Relaxed structures: Pb3Cd2S5

In Pb3Cd2S5, every Cd atom was replaced by Be, Mg or Zn. Each began in the structure of Pb3Cd2S5, and the atoms and the lattice relaxed within its symmetry.

Pb3Cd2S5 (R-3m), relaxed in r2SCAN:
{"group": "R-3m", "cell": {"a": 4.072, "c": 50.023}, "sites": [["Cd", "6c", 0, 0, 0.3988], ["Pb", "3a", 0, 0, 0], ["Pb", "6c", 0, 0, 0.2024], ["S", "3b", 0, 0, 0.5], ["S", "6c", 0, 0, 0.0947], ["S", "6c", 0, 0, 0.2972]]}

Pb3Be2S5 (R-3m), unstable to distortion according to a learned potential, relaxed in PBEsol:
{"group": "R-3m", "cell": {"a": 3.685, "c": 49.697}, "sites": [["Be", "6c", 0, 0, 0.3974], ["Pb", "3a", 0, 0, 0], ["Pb", "6c", 0, 0, 0.2053], ["S", "3b", 0, 0, 0.5], ["S", "6c", 0, 0, 0.087], ["S", "6c", 0, 0, 0.2932]]}

Pb3Mg2S5 (R-3m), relaxed in PBEsol:
{"group": "R-3m", "cell": {"a": 3.954, "c": 49.561}, "sites": [["Mg", "6c", 0, 0, 0.3985], ["Pb", "3a", 0, 0, 0], ["Pb", "6c", 0, 0, 0.203], ["S", "3b", 0, 0, 0.5], ["S", "6c", 0, 0, 0.0929], ["S", "6c", 0, 0, 0.296]]}

Pb3Zn2S5 (R-3m), unstable to distortion according to a learned potential, relaxed in PBEsol:
{"group": "R-3m", "cell": {"a": 3.89, "c": 48.911}, "sites": [["Pb", "3a", 0, 0, 0], ["Pb", "6c", 0, 0, 0.204], ["S", "3b", 0, 0, 0.5], ["S", "6c", 0, 0, 0.091], ["S", "6c", 0, 0, 0.2951], ["Zn", "6c", 0, 0, 0.398]]}

Pb3Mg2S5 (R-3m), held on the lattice of Pb3Cd2S5, relaxed in r2SCAN:
{"group": "R-3m", "cell": {"a": 4.072, "c": 50.018}, "sites": [["Mg", "6c", 0, 0, 0.3985], ["Pb", "3a", 0, 0, 0], ["Pb", "6c", 0, 0, 0.2029], ["S", "3b", 0, 0, 0.5], ["S", "6c", 0, 0, 0.093], ["S", "6c", 0, 0, 0.296]]}

Pb3Mg2S5 (R-3m), held on the lattice of Pb3Cd2S5, relaxed in PBEsol:
{"group": "R-3m", "cell": {"a": 4.032, "c": 49.293}, "sites": [["Mg", "6c", 0, 0, 0.3985], ["Pb", "3a", 0, 0, 0], ["Pb", "6c", 0, 0, 0.2029], ["S", "3b", 0, 0, 0.5], ["S", "6c", 0, 0, 0.0931], ["S", "6c", 0, 0, 0.296]]}
